Relaxed structures: W10O29

Shear strain was applied to W10O29 between [001] and [010]. The strain is the decrease of the right angle between them, in hundredths of a radian. Only the atoms relaxed in the strained cells.

W10O29 (P2/m), relaxed in r2SCAN (doubtful: the result may have an error that comes from the set-up or the analysis):
{"group": "P2/m", "cell": {"a": 12.086, "b": 3.775, "c": 23.703, "beta": 94.4}, "sites": [["O", "1b", 0, 0.5, 0], ["O", "1e", 0.5, 0.5, 0], ["O", "2m", 0.0263, 0, 0.438], ["O", "2m", 0.0633, 0, 0.0777], ["O", "2m", 0.1, 0, 0.7151], ["O", "2m", 0.1908, 0, 0.2345], ["O", "2m", 0.2288, 0, 0.8715], ["O", "2m", 0.2465, 0, 0.5113], ["O", "2m", 0.3192, 0, 0.3895], ["O", "2m", 0.3552, 0, 0.0267], ["O", "2m", 0.3883, 0, 0.6613], ["O", "2m", 0.4814, 0, 0.1826], ["O", "2n", 0.0334, 0.5, 0.6379], ["O", "2n", 0.0437, 0.5, 0.257], ["O", "2n", 0.0825, 0.5, 0.8974], ["O", "2n", 0.0986, 0.5, 0.5208], ["O", "2n", 0.1303, 0.5, 0.1553], ["O", "2n", 0.1656, 0.5, 0.7938], ["O", "2n", 0.1789, 0.5, 0.4255], ["O", "2n", 0.2087, 0.5, 0.0513], ["O", "2n", 0.2423, 0.5, 0.6878], ["O", "2n", 0.2491, 0.5, 0.3131], ["O", "2n", 0.2907, 0.5, 0.9493], ["O", "2n", 0.3291, 0.5, 0.5836], ["O", "2n", 0.3372, 0.5, 0.2087], ["O", "2n", 0.3745, 0.5, 0.8467], ["O", "2n", 0.375, 0.5, 0.4679], ["O", "2n", 0.4177, 0.5, 0.1044], ["O", "2n", 0.4491, 0.5, 0.7409], ["O", "2n", 0.4638, 0.5, 0.3615], ["W", "2n", 0.0252, 0.5, 0.4317], ["W", "2n", 0.0648, 0.5, 0.0746], ["W", "2n", 0.0993, 0.5, 0.7246], ["W", "2n", 0.1929, 0.5, 0.2264], ["W", "2n", 0.2268, 0.5, 0.8767], ["W", "2n", 0.2653, 0.5, 0.5144], ["W", "2n", 0.3234, 0.5, 0.3805], ["W", "2n", 0.3556, 0.5, 0.0258], ["W", "2n", 0.3864, 0.5, 0.671], ["W", "2n", 0.484, 0.5, 0.1757]]}

W10O29 (P2/m), relaxed in PBEsol (doubtful: the result may have an error that comes from the set-up or the analysis):
{"group": "P2/m", "cell": {"a": 12.078, "b": 3.782, "c": 23.642, "beta": 94.45}, "sites": [["O", "1b", 0, 0.5, 0], ["O", "1e", 0.5, 0.5, 0], ["O", "2m", 0.0271, 0, 0.4377], ["O", "2m", 0.0636, 0, 0.0776], ["O", "2m", 0.0988, 0, 0.7158], ["O", "2m", 0.1922, 0, 0.234], ["O", "2m", 0.2281, 0, 0.8719], ["O", "2m", 0.2482, 0, 0.5113], ["O", "2m", 0.3209, 0, 0.389], ["O", "2m", 0.3553, 0, 0.0268], ["O", "2m", 0.3868, 0, 0.6619], ["O", "2m", 0.4827, 0, 0.1821], ["O", "2n", 0.0334, 0.5, 0.638], ["O", "2n", 0.0452, 0.5, 0.2574], ["O", "2n", 0.0822, 0.5, 0.8973], ["O", "2n", 0.0987, 0.5, 0.5203], ["O", "2n", 0.13, 0.5, 0.1552], ["O", "2n", 0.1648, 0.5, 0.7941], ["O", "2n", 0.1804, 0.5, 0.4257], ["O", "2n", 0.2089, 0.5, 0.0516], ["O", "2n", 0.2413, 0.5, 0.6881], ["O", "2n", 0.2503, 0.5, 0.3129], ["O", "2n", 0.2911, 0.5, 0.9494], ["O", "2n", 0.3277, 0.5, 0.5839], ["O", "2n", 0.338, 0.5, 0.2086], ["O", "2n", 0.3734, 0.5, 0.8462], ["O", "2n", 0.376, 0.5, 0.4677], ["O", "2n", 0.418, 0.5, 0.1044], ["O", "2n", 0.4494, 0.5, 0.7409], ["O", "2n", 0.4656, 0.5, 0.3618], ["W", "2n", 0.0258, 0.5, 0.4321], ["W", "2n", 0.0642, 0.5, 0.0751], ["W", "2n", 0.0994, 0.5, 0.724], ["W", "2n", 0.1924, 0.5, 0.2272], ["W", "2n", 0.2278, 0.5, 0.8761], ["W", "2n", 0.2647, 0.5, 0.5139], ["W", "2n", 0.3242, 0.5, 0.3811], ["W", "2n", 0.3556, 0.5, 0.0262], ["W", "2n", 0.3861, 0.5, 0.6703], ["W", "2n", 0.4834, 0.5, 0.1767]]}

W10O29 (P2/m), +1.2% shear strain between [001] and [010], relaxed in r2SCAN (doubtful: the result may have an error that comes from the set-up or the analysis):
{"group": "P-1", "cell": {"a": 3.775, "b": 12.088, "c": 23.705, "alpha": 85.6, "beta": 89.31, "gamma": 89.95}, "sites": [["O", "1d", 0.5, 0, 0], ["O", "1e", 0.5, 0.5, 0], ["O", "2i", 0.0002, 0.1907, 0.7654], ["O", "2i", 0.0004, 0.6112, 0.6611], ["O", "2i", 0.0014, 0.6449, 0.0267], ["O", "2i", 0.0014, 0.2294, 0.1286], ["O", "2i", 0.0024, 0.0629, 0.9222], ["O", "2i", 0.0047, 0.481, 0.8173], ["O", "2i", 0.0053, 0.9, 0.7148], ["O", "2i", 0.0063, 0.3179, 0.6102], ["O", "2i", 0.0077, 0.7543, 0.5111], ["O", "2i", 0.0106, 0.0264, 0.5615], ["O", "2i", 0.493, 0.0334, 0.3624], ["O", "2i", 0.4956, 0.5366, 0.3617], ["O", "2i", 0.4969, 0.3288, 0.4166], ["O", "2i", 0.4977, 0.9563, 0.2572], ["O", "2i", 0.4978, 0.7509, 0.3133], ["O", "2i", 0.4978, 0.5825, 0.1044], ["O", "2i", 0.498, 0.2426, 0.3123], ["O", "2i", 0.4981, 0.1656, 0.2063], ["O", "2i", 0.4983, 0.3747, 0.1533], ["O", "2i", 0.4985, 0.3745, 0.5322], ["O", "2i", 0.4986, 0.9017, 0.521], ["O", "2i", 0.4988, 0.6628, 0.2088], ["O", "2i", 0.4991, 0.7092, 0.9493], ["O", "2i", 0.4997, 0.5509, 0.7408], ["O", "2i", 0.4998, 0.0828, 0.1026], ["O", "2i", 0.4999, 0.8698, 0.1553], ["O", "2i", 0.4999, 0.7915, 0.0513], ["O", "2i", 0.5, 0.8216, 0.4259], ["W", "2i", 0.4646, 0.9747, 0.4319], ["W", "2i", 0.473, 0.265, 0.4857], ["W", "2i", 0.4768, 0.6767, 0.3805], ["W", "2i", 0.4859, 0.5161, 0.1757], ["W", "2i", 0.4903, 0.7733, 0.8768], ["W", "2i", 0.4904, 0.6137, 0.6711], ["W", "2i", 0.4906, 0.0992, 0.2755], ["W", "2i", 0.4929, 0.9351, 0.0745], ["W", "2i", 0.4933, 0.3557, 0.9742], ["W", "2i", 0.4969, 0.1929, 0.7736]]}

W10O29 (P2/m), +1.2% shear strain between [001] and [010], relaxed in PBEsol (doubtful: the result may have an error that comes from the set-up or the analysis):
{"group": "P-1", "cell": {"a": 3.782, "b": 12.078, "c": 23.643, "alpha": 85.55, "beta": 89.31, "gamma": 89.95}, "sites": [["O", "1d", 0.5, 0, 0], ["O", "1e", 0.5, 0.5, 0], ["O", "2i", 0, 0.7718, 0.8719], ["O", "2i", 0.0002, 0.6446, 0.0269], ["O", "2i", 0.0006, 0.0636, 0.9224], ["O", "2i", 0.0006, 0.6133, 0.6619], ["O", "2i", 0.0008, 0.9012, 0.7157], ["O", "2i", 0.0009, 0.1923, 0.766], ["O", "2i", 0.0011, 0.4827, 0.8179], ["O", "2i", 0.0015, 0.0273, 0.5623], ["O", "2i", 0.0017, 0.3211, 0.611], ["O", "2i", 0.0029, 0.7519, 0.5112], ["O", "2i", 0.4987, 0.1806, 0.5743], ["O", "2i", 0.4992, 0.5343, 0.3619], ["O", "2i", 0.4992, 0.9014, 0.5204], ["O", "2i", 0.4994, 0.9668, 0.638], ["O", "2i", 0.4994, 0.6619, 0.2087], ["O", "2i", 0.4994, 0.8351, 0.7941], ["O", "2i", 0.4995, 0.2411, 0.312], ["O", "2i", 0.4996, 0.3734, 0.1537], ["O", "2i", 0.4997, 0.9548, 0.2574], ["O", "2i", 0.4997, 0.5508, 0.7409], ["O", "2i", 0.4997, 0.709, 0.9495], ["O", "2i", 0.4997, 0.3761, 0.5322], ["O", "2i", 0.4998, 0.0822, 0.1027], ["O", "2i", 0.4998, 0.3277, 0.4161], ["O", "2i", 0.4999, 0.2503, 0.6871], ["O", "2i", 0.4999, 0.582, 0.1044], ["O", "2i", 0.4999, 0.7911, 0.0516], ["O", "2i", 0.5, 0.87, 0.1553], ["W", "2i", 0.4892, 0.2647, 0.4862], ["W", "2i", 0.4951, 0.6757, 0.3811], ["W", "2i", 0.4952, 0.9741, 0.4321], ["W", "2i", 0.4979, 0.5165, 0.1769], ["W", "2i", 0.4985, 0.8076, 0.2272], ["W", "2i", 0.4985, 0.3557, 0.9737], ["W", "2i", 0.4987, 0.7721, 0.8762], ["W", "2i", 0.4989, 0.9358, 0.0751], ["W", "2i", 0.4996, 0.0995, 0.276], ["W", "2i", 0.4999, 0.6139, 0.6703]]}

W10O29 (P2/m), +1.2% shear strain between [001] and [010], relaxed in HSE06 (doubtful: the result may have an error that comes from the set-up or the analysis):
{"group": "P-1", "cell": {"a": 3.751, "b": 12.136, "c": 23.657, "alpha": 85.24, "beta": 89.31, "gamma": 89.94}, "sites": [["O", "1d", 0.5, 0, 0], ["O", "1e", 0.5, 0.5, 0], ["O", "2i", 0, 0.6449, 0.0265], ["O", "2i", 0.0002, 0.8128, 0.2354], ["O", "2i", 0.0006, 0.0621, 0.922], ["O", "2i", 0.001, 0.7687, 0.8707], ["O", "2i", 0.0012, 0.6075, 0.6601], ["O", "2i", 0.0025, 0.4786, 0.8163], ["O", "2i", 0.004, 0.8955, 0.714], ["O", "2i", 0.0047, 0.3153, 0.6097], ["O", "2i", 0.0071, 0.7562, 0.5113], ["O", "2i", 0.0108, 0.0247, 0.5615], ["O", "2i", 0.4942, 0.034, 0.3625], ["O", "2i", 0.4952, 0.5378, 0.3626], ["O", "2i", 0.4966, 0.3275, 0.4167], ["O", "2i", 0.4976, 0.1632, 0.2062], ["O", "2i", 0.4977, 0.3714, 0.5319], ["O", "2i", 0.498, 0.3742, 0.1539], ["O", "2i", 0.4981, 0.9575, 0.2576], ["O", "2i", 0.4983, 0.9023, 0.5207], ["O", "2i", 0.4985, 0.58, 0.1043], ["O", "2i", 0.4988, 0.1317, 0.8446], ["O", "2i", 0.4989, 0.7493, 0.3131], ["O", "2i", 0.4991, 0.2448, 0.3122], ["O", "2i", 0.4993, 0.1763, 0.5742], ["O", "2i", 0.4995, 0.7101, 0.9491], ["O", "2i", 0.4996, 0.5506, 0.7403], ["O", "2i", 0.4997, 0.3362, 0.7916], ["O", "2i", 0.4998, 0.7912, 0.0512], ["O", "2i", 0.4998, 0.0825, 0.1023], ["W", "2i", 0.4644, 0.9747, 0.432], ["W", "2i", 0.4737, 0.2632, 0.4858], ["W", "2i", 0.4791, 0.6754, 0.3805], ["W", "2i", 0.4907, 0.5116, 0.1746], ["W", "2i", 0.4913, 0.0959, 0.275], ["W", "2i", 0.4918, 0.6158, 0.6712], ["W", "2i", 0.4948, 0.1971, 0.7743], ["W", "2i", 0.4973, 0.778, 0.8774], ["W", "2i", 0.4978, 0.9316, 0.0737], ["W", "2i", 0.4981, 0.3568, 0.9749]]}

W10O29 (P2/m), +2.4% shear strain between [001] and [010], relaxed in r2SCAN (doubtful: the result may have an error that comes from the set-up or the analysis):
{"group": "P-1", "cell": {"a": 3.775, "b": 12.088, "c": 23.706, "alpha": 85.6, "beta": 88.62, "gamma": 89.89}, "sites": [["O", "1d", 0.5, 0, 0], ["O", "1e", 0.5, 0.5, 0], ["O", "2i", 0.0003, 0.6124, 0.6613], ["O", "2i", 0.0023, 0.2292, 0.1286], ["O", "2i", 0.0032, 0.8092, 0.2344], ["O", "2i", 0.0036, 0.6449, 0.0266], ["O", "2i", 0.0044, 0.0629, 0.9222], ["O", "2i", 0.0056, 0.3189, 0.6104], ["O", "2i", 0.0071, 0.4811, 0.8171], ["O", "2i", 0.0074, 0.7543, 0.5107], ["O", "2i", 0.0082, 0.9006, 0.7149], ["O", "2i", 0.0106, 0.0262, 0.5614], ["O", "2i", 0.4953, 0.0333, 0.3623], ["O", "2i", 0.4955, 0.1651, 0.2061], ["O", "2i", 0.4963, 0.1302, 0.8448], ["O", "2i", 0.4966, 0.5357, 0.3617], ["O", "2i", 0.4971, 0.9559, 0.2571], ["O", "2i", 0.4975, 0.5821, 0.1043], ["O", "2i", 0.4976, 0.9014, 0.5209], ["O", "2i", 0.4976, 0.3282, 0.4165], ["O", "2i", 0.4977, 0.3745, 0.1534], ["O", "2i", 0.4981, 0.242, 0.3119], ["O", "2i", 0.4982, 0.1783, 0.5745], ["O", "2i", 0.4984, 0.3743, 0.5322], ["O", "2i", 0.4988, 0.5509, 0.7409], ["O", "2i", 0.4991, 0.7092, 0.9493], ["O", "2i", 0.4996, 0.2499, 0.6869], ["O", "2i", 0.4996, 0.7914, 0.0513], ["O", "2i", 0.4998, 0.9172, 0.8975], ["O", "2i", 0.5, 0.3371, 0.7915], ["W", "2i", 0.4665, 0.9748, 0.4318], ["W", "2i", 0.4725, 0.2648, 0.4858], ["W", "2i", 0.4765, 0.516, 0.1756], ["W", "2i", 0.4773, 0.0989, 0.2753], ["W", "2i", 0.4787, 0.676, 0.3805], ["W", "2i", 0.4792, 0.1931, 0.7738], ["W", "2i", 0.4821, 0.7734, 0.8768], ["W", "2i", 0.4826, 0.9351, 0.0746], ["W", "2i", 0.4835, 0.3556, 0.9744], ["W", "2i", 0.4878, 0.6142, 0.6712]]}

W10O29 (P2/m), +2.4% shear strain between [001] and [010], relaxed in PBEsol (doubtful: the result may have an error that comes from the set-up or the analysis):
{"group": "P-1", "cell": {"a": 3.782, "b": 12.078, "c": 23.644, "alpha": 85.55, "beta": 88.62, "gamma": 89.89}, "sites": [["O", "1d", 0.5, 0, 0], ["O", "1e", 0.5, 0.5, 0], ["O", "2i", 0.0006, 0.6137, 0.6618], ["O", "2i", 0.0016, 0.2281, 0.1281], ["O", "2i", 0.0016, 0.8076, 0.234], ["O", "2i", 0.002, 0.6447, 0.0267], ["O", "2i", 0.0029, 0.0636, 0.9223], ["O", "2i", 0.0043, 0.3208, 0.6108], ["O", "2i", 0.005, 0.4826, 0.8177], ["O", "2i", 0.0058, 0.9017, 0.7156], ["O", "2i", 0.007, 0.7529, 0.5108], ["O", "2i", 0.0076, 0.0269, 0.5619], ["O", "2i", 0.4975, 0.0333, 0.3621], ["O", "2i", 0.4975, 0.5341, 0.362], ["O", "2i", 0.498, 0.1299, 0.8447], ["O", "2i", 0.4982, 0.1644, 0.2059], ["O", "2i", 0.4982, 0.2411, 0.3117], ["O", "2i", 0.4982, 0.9545, 0.2575], ["O", "2i", 0.4983, 0.9014, 0.5204], ["O", "2i", 0.4985, 0.3272, 0.4162], ["O", "2i", 0.4987, 0.3734, 0.1538], ["O", "2i", 0.4987, 0.5818, 0.1043], ["O", "2i", 0.4987, 0.3757, 0.5322], ["O", "2i", 0.4988, 0.1799, 0.5744], ["O", "2i", 0.4991, 0.2508, 0.6871], ["O", "2i", 0.4991, 0.709, 0.9493], ["O", "2i", 0.4992, 0.5506, 0.7408], ["O", "2i", 0.4993, 0.662, 0.2085], ["O", "2i", 0.4998, 0.7911, 0.0515], ["O", "2i", 0.4998, 0.0822, 0.1027], ["W", "2i", 0.4757, 0.9742, 0.4321], ["W", "2i", 0.4757, 0.2644, 0.4862], ["W", "2i", 0.486, 0.6754, 0.3811], ["W", "2i", 0.4861, 0.0993, 0.276], ["W", "2i", 0.487, 0.5167, 0.1766], ["W", "2i", 0.4891, 0.1925, 0.7729], ["W", "2i", 0.4891, 0.7723, 0.8761], ["W", "2i", 0.4908, 0.9358, 0.0751], ["W", "2i", 0.4912, 0.3554, 0.974], ["W", "2i", 0.4925, 0.6141, 0.6704]]}

W10O29 (P2/m), +3.6% shear strain between [001] and [010], relaxed in r2SCAN (doubtful: the result may have an error that comes from the set-up or the analysis):
{"group": "P-1", "cell": {"a": 3.776, "b": 12.088, "c": 23.708, "alpha": 85.6, "beta": 87.94, "gamma": 89.84}, "sites": [["O", "1d", 0.5, 0, 0], ["O", "1e", 0.5, 0.5, 0], ["O", "2i", 0.0004, 0.6118, 0.6613], ["O", "2i", 0.0019, 0.2296, 0.1285], ["O", "2i", 0.0026, 0.8094, 0.2343], ["O", "2i", 0.0028, 0.6449, 0.0266], ["O", "2i", 0.0045, 0.0628, 0.9221], ["O", "2i", 0.0063, 0.3184, 0.6102], ["O", "2i", 0.0074, 0.7543, 0.5107], ["O", "2i", 0.0075, 0.4808, 0.8169], ["O", "2i", 0.0091, 0.9003, 0.7147], ["O", "2i", 0.0103, 0.0264, 0.5614], ["O", "2i", 0.496, 0.1302, 0.8448], ["O", "2i", 0.4963, 0.0337, 0.3623], ["O", "2i", 0.4964, 0.1651, 0.2061], ["O", "2i", 0.4967, 0.5361, 0.3619], ["O", "2i", 0.4968, 0.9015, 0.5209], ["O", "2i", 0.497, 0.1783, 0.5744], ["O", "2i", 0.497, 0.9561, 0.2572], ["O", "2i", 0.4974, 0.5821, 0.1044], ["O", "2i", 0.4975, 0.3747, 0.1535], ["O", "2i", 0.4977, 0.5507, 0.7408], ["O", "2i", 0.4982, 0.2424, 0.312], ["O", "2i", 0.4984, 0.7091, 0.9493], ["O", "2i", 0.4987, 0.3283, 0.4165], ["O", "2i", 0.4988, 0.2497, 0.6869], ["O", "2i", 0.499, 0.3744, 0.5321], ["O", "2i", 0.4996, 0.7915, 0.0513], ["O", "2i", 0.4998, 0.663, 0.2086], ["O", "2i", 0.4999, 0.9171, 0.8975], ["W", "2i", 0.4652, 0.9748, 0.4319], ["W", "2i", 0.4721, 0.2648, 0.4858], ["W", "2i", 0.4754, 0.0991, 0.2755], ["W", "2i", 0.476, 0.516, 0.1757], ["W", "2i", 0.4767, 0.6763, 0.3806], ["W", "2i", 0.4801, 0.193, 0.7738], ["W", "2i", 0.4821, 0.7735, 0.8768], ["W", "2i", 0.484, 0.9349, 0.0746], ["W", "2i", 0.4853, 0.3557, 0.9744], ["W", "2i", 0.486, 0.6139, 0.6711]]}

W10O29 (P2/m), +3.6% shear strain between [001] and [010], relaxed in PBEsol (doubtful: the result may have an error that comes from the set-up or the analysis):
{"group": "P-1", "cell": {"a": 3.783, "b": 12.078, "c": 23.646, "alpha": 85.55, "beta": 87.94, "gamma": 89.84}, "sites": [["O", "1d", 0.5, 0, 0], ["O", "1e", 0.5, 0.5, 0], ["O", "2i", 0, 0.3554, 0.9732], ["O", "2i", 0.0008, 0.7719, 0.8718], ["O", "2i", 0.0013, 0.0637, 0.9224], ["O", "2i", 0.0018, 0.6136, 0.6618], ["O", "2i", 0.002, 0.1924, 0.766], ["O", "2i", 0.0034, 0.4827, 0.8178], ["O", "2i", 0.0044, 0.9017, 0.7156], ["O", "2i", 0.0046, 0.3208, 0.6108], ["O", "2i", 0.0065, 0.753, 0.5106], ["O", "2i", 0.0075, 0.0269, 0.5618], ["O", "2i", 0.4975, 0.18, 0.5744], ["O", "2i", 0.4975, 0.9015, 0.5205], ["O", "2i", 0.4976, 0.5341, 0.3621], ["O", "2i", 0.498, 0.241, 0.3119], ["O", "2i", 0.4982, 0.6618, 0.2086], ["O", "2i", 0.4984, 0.9546, 0.2575], ["O", "2i", 0.4986, 0.5507, 0.7408], ["O", "2i", 0.4986, 0.3734, 0.1539], ["O", "2i", 0.4991, 0.1301, 0.8447], ["O", "2i", 0.4991, 0.7089, 0.9493], ["O", "2i", 0.4991, 0.2508, 0.687], ["O", "2i", 0.4993, 0.0822, 0.1027], ["O", "2i", 0.4994, 0.582, 0.1044], ["O", "2i", 0.4995, 0.327, 0.4162], ["O", "2i", 0.4995, 0.3757, 0.5322], ["O", "2i", 0.4997, 0.791, 0.0515], ["O", "2i", 0.4998, 0.033, 0.3621], ["O", "2i", 0.4998, 0.1646, 0.2059], ["W", "2i", 0.4752, 0.974, 0.4322], ["W", "2i", 0.4757, 0.2644, 0.4863], ["W", "2i", 0.4867, 0.6755, 0.3811], ["W", "2i", 0.4926, 0.0993, 0.2761], ["W", "2i", 0.4945, 0.5167, 0.1767], ["W", "2i", 0.4967, 0.614, 0.6704], ["W", "2i", 0.4972, 0.7722, 0.8761], ["W", "2i", 0.4984, 0.3555, 0.9738], ["W", "2i", 0.4989, 0.9359, 0.0751], ["W", "2i", 0.4991, 0.8076, 0.2272]]}

W10O29 (P2/m), +3.6% shear strain between [001] and [010], relaxed in HISS (doubtful: the result may have an error that comes from the set-up or the analysis):
{"group": "P-1", "cell": {"a": 3.737, "b": 12.053, "c": 23.556, "alpha": 85.4, "beta": 87.94, "gamma": 89.84}, "sites": [["O", "1d", 0.5, 0, 0], ["O", "1e", 0.5, 0.5, 0], ["O", "2i", 0.0003, 0.6451, 0.0267], ["O", "2i", 0.0007, 0.8125, 0.2355], ["O", "2i", 0.0007, 0.7681, 0.8704], ["O", "2i", 0.0018, 0.0615, 0.9218], ["O", "2i", 0.0019, 0.61, 0.6602], ["O", "2i", 0.0044, 0.3177, 0.6095], ["O", "2i", 0.0051, 0.4781, 0.8159], ["O", "2i", 0.0056, 0.756, 0.511], ["O", "2i", 0.0064, 0.8976, 0.7136], ["O", "2i", 0.0097, 0.026, 0.561], ["O", "2i", 0.4963, 0.1307, 0.8444], ["O", "2i", 0.4965, 0.902, 0.5207], ["O", "2i", 0.4967, 0.1775, 0.5743], ["O", "2i", 0.4973, 0.034, 0.3629], ["O", "2i", 0.4973, 0.5367, 0.3623], ["O", "2i", 0.4978, 0.3751, 0.154], ["O", "2i", 0.4978, 0.1639, 0.2063], ["O", "2i", 0.498, 0.5808, 0.1046], ["O", "2i", 0.498, 0.9573, 0.258], ["O", "2i", 0.498, 0.7096, 0.949], ["O", "2i", 0.4983, 0.2507, 0.6866], ["O", "2i", 0.4988, 0.5507, 0.7404], ["O", "2i", 0.4989, 0.2437, 0.312], ["O", "2i", 0.499, 0.3276, 0.4168], ["O", "2i", 0.4992, 0.3356, 0.7912], ["O", "2i", 0.4993, 0.3725, 0.5319], ["O", "2i", 0.4997, 0.9167, 0.8976], ["O", "2i", 0.5, 0.2084, 0.9487], ["W", "2i", 0.4662, 0.9745, 0.4321], ["W", "2i", 0.4764, 0.2641, 0.4858], ["W", "2i", 0.4823, 0.0976, 0.2752], ["W", "2i", 0.4823, 0.6753, 0.3806], ["W", "2i", 0.4832, 0.5133, 0.175], ["W", "2i", 0.4897, 0.1951, 0.7741], ["W", "2i", 0.4919, 0.7764, 0.8775], ["W", "2i", 0.4945, 0.9325, 0.0738], ["W", "2i", 0.4955, 0.3567, 0.9746], ["W", "2i", 0.4956, 0.615, 0.6712]]}
